Relaxed structures: GaSe

In strained GaSe, one Ga atom in 16 was replaced by Si, Zn or Ge. All runs used one cell of 32 atoms, in which the atoms and the lattice normal to the strained plane relaxed.

GaSe (P63/mmc), under -0.8% of biaxial strain in the (0001) plane, relaxed in PBE+D3(BJ) (GPAW):
{"group": "P6_3/mmc", "cell": {"a": 3.737, "c": 16.159}, "sites": [["Ga", "4f", "1/3", "2/3", 0.6742], ["Se", "4f", "1/3", "2/3", 0.0996]]}

Si substituting for Ga in GaSe (P63/mmc), under -0.8% of biaxial strain in the (0001) plane, 1 in 16, relaxed in PBE+D3(BJ) (GPAW):
{"group": "P3m1", "cell": {"a": 7.474, "c": 16.002}, "sites": [["Ga", "1a", 0, 0, 0.3227], ["Ga", "1c", "2/3", "1/3", 0.6737], ["Ga", "1c", "2/3", "1/3", 0.8275], ["Ga", "3d", 0.1664, 0.3328, 0.8269], ["Ga", "3d", 0.1668, 0.3335, 0.6735], ["Ga", "3d", 0.5037, 0.0074, 0.3276], ["Ga", "3d", 0.5059, 0.0119, 0.1745], ["Se", "1a", 0, 0, 0.5983], ["Se", "1a", 0, 0, 0.9029], ["Se", "1c", "2/3", "1/3", 0.092], ["Se", "1c", "2/3", "1/3", 0.4075], ["Se", "3d", 0.0011, 0.5006, 0.9029], ["Se", "3d", 0.1622, 0.3244, 0.1003], ["Se", "3d", 0.1656, 0.3313, 0.3989], ["Se", "3d", 0.5, 0.0001, 0.598], ["Si", "1a", 0, 0, 0.1676]]}

Zn substituting for Ga in GaSe (P63/mmc), under -0.8% of biaxial strain in the (0001) plane, 1 in 16, spin-polarized, relaxed in PBE+D3(BJ) (GPAW):
{"group": "P3m1", "cell": {"a": 7.474, "c": 15.826}, "sites": [["Ga", "1a", 0, 0, 0.3217], ["Ga", "1c", "2/3", "1/3", 0.6731], ["Ga", "1c", "2/3", "1/3", 0.8282], ["Ga", "3d", 0.0041, 0.5021, 0.3267], ["Ga", "3d", 0.0066, 0.5033, 0.1714], ["Ga", "3d", 0.1668, 0.3336, 0.8283], ["Ga", "3d", 0.1668, 0.3336, 0.6735], ["Se", "1a", 0, 0, 0.5979], ["Se", "1a", 0, 0, 0.9037], ["Se", "1c", "2/3", "1/3", 0.1012], ["Se", "1c", "2/3", "1/3", 0.3997], ["Se", "3d", 0.0002, 0.5001, 0.5975], ["Se", "3d", 0.1657, 0.3314, 0.4027], ["Se", "3d", 0.1666, 0.3332, 0.0978], ["Se", "3d", 0.5001, 0.0001, 0.9039], ["Zn", "1a", 0, 0, 0.1691]]}

Ge substituting for Ga in GaSe (P63/mmc), under -0.8% of biaxial strain in the (0001) plane, 1 in 16, spin-polarized, relaxed in PBE+D3(BJ) (GPAW):
{"group": "P3m1", "cell": {"a": 7.474, "c": 16.141}, "sites": [["Ga", "1a", 0, 0, 0.3282], ["Ga", "1c", "2/3", "1/3", 0.6738], ["Ga", "1c", "2/3", "1/3", 0.8256], ["Ga", "3d", 0.0023, 0.5012, 0.327], ["Ga", "3d", 0.167, 0.334, 0.6742], ["Ga", "3d", 0.1671, 0.3342, 0.826], ["Ga", "3d", 0.5, 0, 0.1752], ["Ge", "1a", 0, 0, 0.1674], ["Se", "1a", 0, 0, 0.6], ["Se", "1a", 0, 0, 0.9003], ["Se", "1c", "2/3", "1/3", 0.1003], ["Se", "1c", "2/3", "1/3", 0.3999], ["Se", "3d", 0.0005, 0.5002, 0.5991], ["Se", "3d", 0.1679, 0.3358, 0.4029], ["Se", "3d", 0.173, 0.346, 0.0961], ["Se", "3d", 0.5001, 0.0003, 0.9009]]}
